Relaxed structures: OsFeNi6

One point defect at a time was put into OsFeNi6: Ni vacancy (next to 2 Fe, 8 Ni and 2 Os); Fe-on-Os antisite. The perfect cell has 32 atoms. Its lattice was held, and the atoms relaxed.

A neutral Ni vacancy (next to 2 Fe, 8 Ni and 2 Os) in OsFeNi6 (C2/m), 32-atom cell, spin-polarized, relaxed in PBE:
31
Lattice="0 7.1075 0 3.1815 -3.5538 -6.3673 -8.0488 0 -0.0374" pbc="T T T"
Os 3.175 0 -6.365
Ni -3.242 -1.781 -5.596
Ni 0.771 0 -5.624
Ni -3.242 1.781 -5.596
Ni 0.794 3.554 -5.588
Ni -5.647 -1.773 -4.8
Ni -1.628 0 -4.779
Ni -5.647 1.773 -4.8
Ni -1.6 3.554 -4.831
Ni -0.029 -1.772 -3.986
Ni -4.035 0 -3.988
Ni -0.029 1.772 -3.986
Ni -4.046 3.554 -3.988
Fe -6.456 0 -3.222
Fe -2.454 1.829 -3.169
Fe -6.455 3.554 -3.219
Fe -2.454 5.278 -3.169
Ni -0.835 0 -2.395
Ni -4.825 1.811 -2.407
Ni -0.835 3.554 -2.397
Ni -4.825 5.297 -2.407
Ni -3.249 0 -1.605
Ni 0.781 1.779 -1.6
Ni 0.781 5.328 -1.6
Ni -5.645 0 -0.84
Ni -1.641 1.803 -0.812
Ni -5.624 3.554 -0.827
Ni -1.641 5.305 -0.812
Os -0.001 0 -0.003
Os -4.017 1.805 -0.038
Os -4.017 5.303 -0.038

A neutral Fe-on-Os antisite in OsFeNi6 (C2/m), 32-atom cell, spin-polarized, relaxed in PBE:
{"group": "C2/m", "cell": {"a": 14.236, "b": 7.108, "c": 8.049, "beta": 116.28}, "sites": [["Fe", "2a", 0, 0, 0], ["Fe", "4f", 0.25, 0.25, 0.5], ["Fe", "4i", 0.2495, 0, 0.0004], ["Ni", "4i", 0.0625, 0.5, 0.7511], ["Ni", "4i", 0.0631, 0, 0.7517], ["Ni", "4i", 0.125, 0, 0.5], ["Ni", "4i", 0.1257, 0.5, 0.5029], ["Ni", "4i", 0.1874, 0, 0.2494], ["Ni", "4i", 0.1881, 0.5, 0.2508], ["Ni", "8j", 0.0627, 0.2503, 0.2505], ["Ni", "8j", 0.1256, 0.2501, 0.0024], ["Ni", "8j", 0.1881, 0.2498, 0.751], ["Os", "2b", 0, 0.5, 0], ["Os", "4h", 0, 0.2493, 0.5]]}
